Relaxed structures: BaPbTiSnO6

A uniaxial stress strained BaPbTiSnO6 along [001]. Positive strain is tensile. The atoms and the rest of the lattice relaxed, so that the only stress is the imposed one.

BaPbTiSnO6 (P42/mmc), -0.8% uniaxial strain along [001], relaxed in PBE (VASP):
{"group": "P4_2/mmc", "cell": {"a": 5.772, "c": 8.083}, "sites": [["Ba", "2f", 0.5, 0.5, 0.25], ["O", "4i", 0, 0.5, 0.2565], ["O", "8q", 0.2429, 0.2552, 0.5], ["Pb", "2e", 0, 0, 0.25], ["Sn", "2c", 0, 0.5, 0], ["Ti", "2d", 0, 0.5, 0.5]]}

BaPbTiSnO6 (P42/mmc), -1.6% uniaxial strain along [001], relaxed in PBE (VASP):
{"group": "P4_2/mmc", "cell": {"a": 5.785, "c": 8.018}, "sites": [["Ba", "2f", 0.5, 0.5, 0.25], ["O", "4i", 0, 0.5, 0.2566], ["O", "8q", 0.2429, 0.255, 0.5], ["Pb", "2e", 0, 0, 0.25], ["Sn", "2c", 0, 0.5, 0], ["Ti", "2d", 0, 0.5, 0.5]]}

BaPbTiSnO6 (P42/mmc), -2.4% uniaxial strain along [001], relaxed in PBE (VASP):
{"group": "P4_2/mmc", "cell": {"a": 5.799, "c": 7.953}, "sites": [["Ba", "2f", 0.5, 0.5, 0.25], ["O", "4i", 0, 0.5, 0.2568], ["O", "8q", 0.2429, 0.2548, 0.5], ["Pb", "2e", 0, 0, 0.25], ["Sn", "2c", 0, 0.5, 0], ["Ti", "2d", 0, 0.5, 0.5]]}

BaPbTiSnO6 (P42/mmc), -2.4% uniaxial strain along [001], other dimensions held, relaxed in PBE (VASP):
{"group": "P4_2/mmc", "cell": {"a": 5.759, "c": 7.953}, "sites": [["Ba", "2f", 0.5, 0.5, 0.25], ["O", "4i", 0, 0.5, 0.2566], ["O", "8q", 0.2428, 0.2549, 0.5], ["Pb", "2e", 0, 0, 0.25], ["Sn", "2c", 0, 0.5, 0], ["Ti", "2d", 0, 0.5, 0.5]]}
